Relaxed structures: Sn2SiGe5C2

Biaxial strain was applied to Sn2SiGe5C2 in the (001) plane. Positive strain is tensile. Indices refer to the conventional cell of the ordered crystal (Cm). The atoms and the rest of the lattice relaxed, so that the only stress is the imposed one.

Sn2SiGe5C2 (Cm), -1% biaxial strain in the (001) plane, relaxed in r2SCAN (VASP):
{"group": "Cm", "cell": {"a": 12.389, "b": 3.736, "c": 9.495, "beta": 118.28}, "sites": [["C", "2a", 0.0287, 0, 0.5261], ["C", "2a", 0.2927, 0.5, 0.692], ["Ge", "2a", 0.0115, 0, 0.3065], ["Ge", "2a", 0.1141, 0.5, 0.636], ["Ge", "2a", 0.1691, 0, 0.0303], ["Ge", "2a", 0.2012, 0, 0.3017], ["Ge", "2a", 0.3697, 0, 0.8031], ["Si", "2a", 0.0807, 0.5, 0.8674], ["Sn", "2a", 0.3358, 0.5, 0.4875], ["Sn", "2a", 0.3967, 0, 0.0994]]}

Sn2SiGe5C2 (Cm), -1% biaxial strain in the (001) plane, relaxed in PBEsol (GPAW):
{"group": "Cm", "cell": {"a": 12.351, "b": 3.716, "c": 9.514, "beta": 118.22}, "sites": [["C", "2a", 0.2076, 0, 0.3087], ["C", "2a", 0.4711, 0.5, 0.4726], ["Ge", "2a", 0.1314, 0.5, 0.1982], ["Ge", "2a", 0.2981, 0.5, 0.6974], ["Ge", "2a", 0.3309, 0.5, 0.9691], ["Ge", "2a", 0.3866, 0, 0.3656], ["Ge", "2a", 0.4892, 0.5, 0.6927], ["Si", "2a", 0.4196, 0, 0.1344], ["Sn", "2a", 0.1024, 0.5, 0.9014], ["Sn", "2a", 0.1629, 0, 0.51]]}

Sn2SiGe5C2 (Cm), +1% biaxial strain in the (001) plane, relaxed in r2SCAN (VASP):
{"group": "Cm", "cell": {"a": 12.639, "b": 3.812, "c": 9.46, "beta": 119.35}, "sites": [["C", "2a", 0.2075, 0, 0.3082], ["C", "2a", 0.4712, 0.5, 0.4737], ["Ge", "2a", 0.1301, 0.5, 0.1971], ["Ge", "2a", 0.2993, 0.5, 0.6967], ["Ge", "2a", 0.3305, 0.5, 0.9705], ["Ge", "2a", 0.3848, 0, 0.3636], ["Ge", "2a", 0.4882, 0.5, 0.6946], ["Si", "2a", 0.4202, 0, 0.1328], ["Sn", "2a", 0.1047, 0.5, 0.9], ["Sn", "2a", 0.1636, 0, 0.5129]]}

Sn2SiGe5C2 (Cm), +1% biaxial strain in the (001) plane, relaxed in PBEsol (GPAW):
{"group": "Cm", "cell": {"a": 12.6, "b": 3.791, "c": 9.461, "beta": 119.4}, "sites": [["C", "2a", 0.0293, 0, 0.5279], ["C", "2a", 0.2925, 0.5, 0.6916], ["Ge", "2a", 0.0114, 0, 0.3062], ["Ge", "2a", 0.1145, 0.5, 0.6344], ["Ge", "2a", 0.1692, 0, 0.0297], ["Ge", "2a", 0.2016, 0, 0.3046], ["Ge", "2a", 0.3684, 0, 0.8013], ["Si", "2a", 0.0789, 0.5, 0.8649], ["Sn", "2a", 0.3386, 0.5, 0.4902], ["Sn", "2a", 0.3956, 0, 0.099]]}

Sn2SiGe5C2 (Cm), +2% biaxial strain in the (001) plane, relaxed in r2SCAN (VASP):
{"group": "Cm", "cell": {"a": 12.764, "b": 3.849, "c": 9.45, "beta": 119.89}, "sites": [["C", "2a", 0.2076, 0, 0.3084], ["C", "2a", 0.4711, 0.5, 0.4736], ["Ge", "2a", 0.1299, 0.5, 0.1969], ["Ge", "2a", 0.2993, 0.5, 0.6958], ["Ge", "2a", 0.3304, 0.5, 0.9709], ["Ge", "2a", 0.3843, 0, 0.3635], ["Ge", "2a", 0.4881, 0.5, 0.6952], ["Si", "2a", 0.4205, 0, 0.133], ["Sn", "2a", 0.1053, 0.5, 0.8997], ["Sn", "2a", 0.1633, 0, 0.513]]}

Sn2SiGe5C2 (Cm), +2% biaxial strain in the (001) plane, relaxed in PBEsol (GPAW):
{"group": "Cm", "cell": {"a": 12.725, "b": 3.829, "c": 9.446, "beta": 119.99}, "sites": [["C", "2a", 0.0296, 0, 0.5283], ["C", "2a", 0.2923, 0.5, 0.6914], ["Ge", "2a", 0.0117, 0, 0.3057], ["Ge", "2a", 0.1151, 0.5, 0.6346], ["Ge", "2a", 0.1693, 0, 0.0293], ["Ge", "2a", 0.2014, 0, 0.3055], ["Ge", "2a", 0.3684, 0, 0.8011], ["Si", "2a", 0.0784, 0.5, 0.8647], ["Sn", "2a", 0.339, 0.5, 0.4902], ["Sn", "2a", 0.3949, 0, 0.0993]]}

Sn2SiGe5C2 (Cm), +2% biaxial strain in the (001) plane, other dimensions held, relaxed in r2SCAN (VASP):
{"group": "Cm", "cell": {"a": 12.764, "b": 3.849, "c": 9.518, "beta": 119.3}, "sites": [["C", "2a", 0.2076, 0, 0.3086], ["C", "2a", 0.4718, 0.5, 0.4745], ["Ge", "2a", 0.1297, 0.5, 0.1968], ["Ge", "2a", 0.2994, 0.5, 0.6964], ["Ge", "2a", 0.33, 0.5, 0.9704], ["Ge", "2a", 0.3846, 0, 0.3635], ["Ge", "2a", 0.4882, 0.5, 0.6948], ["Si", "2a", 0.4199, 0, 0.1322], ["Sn", "2a", 0.1047, 0.5, 0.8994], ["Sn", "2a", 0.1641, 0, 0.5135]]}

Sn2SiGe5C2 (Cm), +2% biaxial strain in the (001) plane, other dimensions held, relaxed in PBEsol (GPAW):
{"group": "Cm", "cell": {"a": 12.725, "b": 3.829, "c": 9.525, "beta": 119.3}, "sites": [["C", "2a", 0.2078, 0, 0.3088], ["C", "2a", 0.4712, 0.5, 0.4729], ["Ge", "2a", 0.1313, 0.5, 0.1986], ["Ge", "2a", 0.2985, 0.5, 0.6951], ["Ge", "2a", 0.3303, 0.5, 0.9703], ["Ge", "2a", 0.3854, 0, 0.3654], ["Ge", "2a", 0.4884, 0.5, 0.6939], ["Si", "2a", 0.4208, 0, 0.1343], ["Sn", "2a", 0.1043, 0.5, 0.9002], ["Sn", "2a", 0.162, 0, 0.5104]]}
